Be2Zn4TeSe5 (Cm)

Be2Zn4TeSe5 was modelled from BeZn2Te3 (P3m1; itself made from ZnTe by substitution) by replacing 83.3% of the Te by Se in an ordered pattern.

How was it computed?
HSE06: hybrid DFT, gave the structure
r2SCAN: meta-GGA DFT, relaxed for itself
PBE0+SOC: hybrid DFT, relaxed for itself

Computing times, on virtual CPUs of a shared AMD EPYC server
Method | k-points | One run
HSE06 | 4×4×4 | 2.1 min on 4 CPUs
r2SCAN | 6×6×6 | 4 min on 2 CPUs
PBE0+SOC | 4×4×4 | 9.6 min on 16 CPUs
One run is the wall time to compute the 12-atom cell from scratch, at fixed geometry with those k-points, plus any analysis of its bands, orbitals and charges, which differs between methods. Semilocal runs correct the energies, forces and stresses of HSE06 and PBE0+SOC for a coarse k-mesh, and a single run's time leaves them out.

PBE0 is a global hybrid on PBE. PBE0 typically makes a semiconductor's gap 0.5 eV too wide. The HSE06 k-mesh is coarse, which can put its gap about 0.05 eV off.

Where are the atoms?
The crystal is monoclinic (Cm). Its primitive cell in extended XYZ format, in Å:
12
Lattice="-1.9798 3.4291 0 -5.9344 -3.4262 0.0024 3.9542 -0.0031 9.753" pbc="T T T"
Be -0.013 -0.007 4.88
Be -3.949 0.006 4.767
Zn -0.088 2.235 8.105
Zn -1.887 -1.09 8.175
Zn -3.961 -2.287 1.736
Zn -1.982 1.142 1.687
Se 0.003 0.001 7.125
Se -3.966 -2.29 4.183
Se -1.972 1.147 4.172
Se -5.922 -1.133 0.854
Se -1.998 -1.153 0.814
Te -3.958 0.001 7.161

What does the calculation predict?
Property | HSE06 | r2SCAN | PBE0+SOC
Band gap (eV) | 2.25 | 1.84 | 2.75
Formation energy (eV/atom) | −0.768 | −0.753 | n/a
Volume per atom (Å³) | 22.06 | 21.86 | 22.02
Bulk modulus (GPa) | 63 | 65 | n/a

In HSE06 the gap is direct in this ordered cell. The machine-learned potential PET-OMAD-S+D3(BJ) disagrees on the formation energy, giving −0.540 eV/atom.

What is known of its stability?
At 0 K, PBEsol in a DFT program finds no imaginary vibration at the zone centre. Its HSE06 energy of mixing from BeZn2Te3 and BeZn2Se3 in the P3m1 structure is +33 meV/atom.